Relaxed structures: Sr

In pure Sr, every Sr atom was replaced by Be, Mg or Ru. Each began in the structure of Sr, and the atoms and the lattice relaxed within its symmetry.

Sr (P63/mmc), relaxed in RPBE (GPAW):
{"group": "P6_3/mmc", "cell": {"a": 4.354, "c": 7.186}, "sites": [["Sr", "2c", "1/3", "2/3", 0.25]]}

Sr (P63/mmc), relaxed in rev-vdW-DF2 (CP2K):
{"group": "P6_3/mmc", "cell": {"a": 4.259, "c": 7.051}, "sites": [["Sr", "2c", "1/3", "2/3", 0.25]]}

Be (P63/mmc), relaxed in RPBE (GPAW):
{"group": "P6_3/mmc", "cell": {"a": 2.296, "c": 3.599}, "sites": [["Be", "2c", "1/3", "2/3", 0.25]]}

Mg (P63/mmc), relaxed in r2SCAN (GPAW):
{"group": "P6_3/mmc", "cell": {"a": 3.19, "c": 5.127}, "sites": [["Mg", "2c", "1/3", "2/3", 0.25]]}

Ru (P63/mmc), relaxed in RPBE (GPAW):
{"group": "P6_3/mmc", "cell": {"a": 2.732, "c": 4.313}, "sites": [["Ru", "2c", "1/3", "2/3", 0.25]]}

Ru (P63/mmc), relaxed in rev-vdW-DF2 (CP2K):
{"group": "P6_3/mmc", "cell": {"a": 2.72, "c": 4.296}, "sites": [["Ru", "2c", "1/3", "2/3", 0.25]]}
